Relaxed structures: MgZnTe2

In MgZnTe2 at 0.5 GPa, every Te atom was replaced by O or Se. Each began in the structure of MgZnTe2, and the atoms and the lattice relaxed at 0.5 GPa within its symmetry.

MgZnO2 (R3m), at 0.5 GPa, relaxed in PBEsol (VASP):
{"group": "R3m", "cell": {"a": 3.23, "c": 15.688}, "sites": [["Mg", "3a", 0, 0, 0.2485], ["O", "3a", 0, 0, 0.3744], ["O", "3a", 0, 0, 0.8763], ["Zn", "3a", 0, 0, 0.7508]]}

MgZnSe2 (R3m), at 0.5 GPa, relaxed in PBEsol (VASP):
{"group": "R3m", "cell": {"a": 4.073, "c": 20.084}, "sites": [["Mg", "3a", 0, 0, 0.7497], ["Se", "3a", 0, 0, 0.1287], ["Se", "3a", 0, 0, 0.6217], ["Zn", "3a", 0, 0, 0.2499]]}
